Monoclinic AgAu3In4N4I4 from first principles

This crystal was derived from AgInNI (I212121; itself made from AgInS2 by substitution) by replacing 75% of the Ag by Au in an ordered pattern.

The geometry is from PBE (VASP, 520 eV cutoff) under symmetry constraints. Values from the machine-learned potential PET-MAD-S 1.6 follow a separate relaxation.

Computing times, on virtual CPUs of a shared server
Method | k-points | One run
PBE (VASP) | 4×4×3 | 4.5 min on 8 CPUs
PET-MAD-S 1.6 | n/a | under 1 s on 1 CPU
One run is the wall time to compute the 16-atom cell from scratch, at fixed geometry with those k-points, plus any analysis of its bands, orbitals and charges, which differs between methods.

The formation energy's elemental references include the I2 molecule.

data_AgAu3In4N4I4
_symmetry_space_group_name_H-M 'C2'
_symmetry_Int_Tables_number 5
_cell_length_a 7.72
_cell_length_b 13.265
_cell_length_c 7.874
_cell_angle_alpha 90
_cell_angle_beta 93.21
_cell_angle_gamma 90
loop_
_atom_site_label
_atom_site_fract_x
_atom_site_fract_y
_atom_site_fract_z
N1 0.0119 0.373 0.7657
N2 0.024 0.8766 0.2669
Au1 0.2574 0.3489 0.2444
Au2 0 0.3987 0.5
Ag1 0 0.9212 0
In1 0 0.9578 0.5
In2 0 0.4589 0
In3 0.2481 0.2857 0.7462
I1 0.2562 0.122 0.4978
I2 0.2463 0.1256 0.0096

In has 2 I at 2.93 to 2.97 and 2 N at 2.14 to 2.18 Å.

Formation energy (eV/atom): PBE gives 0.201, PET-MAD-S 1.6 gives 0.097
Volume per atom (Å³): PBE gives 25.16, PET-MAD-S 1.6 gives 24.30
Bulk modulus (GPa): PET-MAD-S 1.6 gives 57

It has no band gap in PBE.

At 0 K, PET-MAD-S 1.6 finds no imaginary vibration at the zone centre. In PBE it is unstable against its elements.